Computed properties of Cd4In2AsPN8 (Pm)

Cd4In2AsPN8 was derived from Zn2InPN4 (Pmn21) by replacing 50% of the P by As in an ordered pattern, then replacing Zn by Cd.

Method
HSE06: hybrid DFT (VASP), gave the structure
r2SCAN: meta-GGA DFT (VASP), relaxed for itself
PET-OMat-S: machine-learned potential, relaxed for itself

Computing times, on virtual CPUs of a shared Intel Xeon server
Method | k-points | One run
HSE06 (VASP) | 3×3×3 | 21 min on 16 CPUs
r2SCAN (VASP) | 4×5×5 | 5.4 min on 8 CPUs
mBEEF (VASP) | 4×5×5 | 6.2 min on 6 CPUs
rSCAN (VASP) | 4×5×5 | 8.7 min on 6 CPUs
M11 (VASP) | 3×3×3 | 23 min on 16 CPUs
PET-OMat-S | n/a | under 1 s on 1 CPU
One run is the wall time to compute the 16-atom cell from scratch, at fixed geometry with those k-points, plus any analysis of its bands, orbitals and charges, which differs between methods. Semilocal runs correct the energies, forces and stresses of HSE06 (VASP) for a coarse k-mesh, and a single run's time leaves them out.

The formation energy's elemental references include orthorhombic P. The HSE06 k-mesh is coarse, which can put its gap about 0.05 eV off.

Properties
Method | Band gap (eV) | Formation energy (eV/atom) | Volume per atom (Å³) | Bulk modulus (GPa)
HSE06 | 1.30 | 0.046 | 13.85 | n/a
r2SCAN | 0.41 | −0.071 | 13.95 | n/a
PET-OMat-S | n/a | 0.063 | 14.39 | 124

In HSE06 the gap is direct; the valence edge is mainly N p; the conduction edge is mainly N s and Cd s. M11 typically makes a semiconductor's gap 4.2 eV too wide. The hybrid M11 in the program VASP disagrees on the band gap, giving 6.65 eV.

Stability
At 0 K, PET-OMat-S finds no imaginary vibration at the zone centre. In HSE06 it is unstable against its elements.

Structure
The crystal is monoclinic, Pm (No. 6), with a = 5.555 Å, b = 6.580 Å, c = 6.065 Å, β = 90.1°. Its sites are N 1a (0.116, 0, 0.394), 1b (0.617, 1/2, 0.583), 1a (0.677, 0, 0.667), 1b (0.206, 1/2, 0.339), 2c (0.097, 0.226, 0.813), 2c (0.594, 0.292, 0.197); As 1a (0.998, 0, 0.669); P 1b (0.501, 1/2, 0.332); Cd 2c (0.999, 0.253, 0.167), 2c (0.502, 0.261, 0.836); In 1a (0.501, 0, 0.356), 1b (0.001, 1/2, 0.634).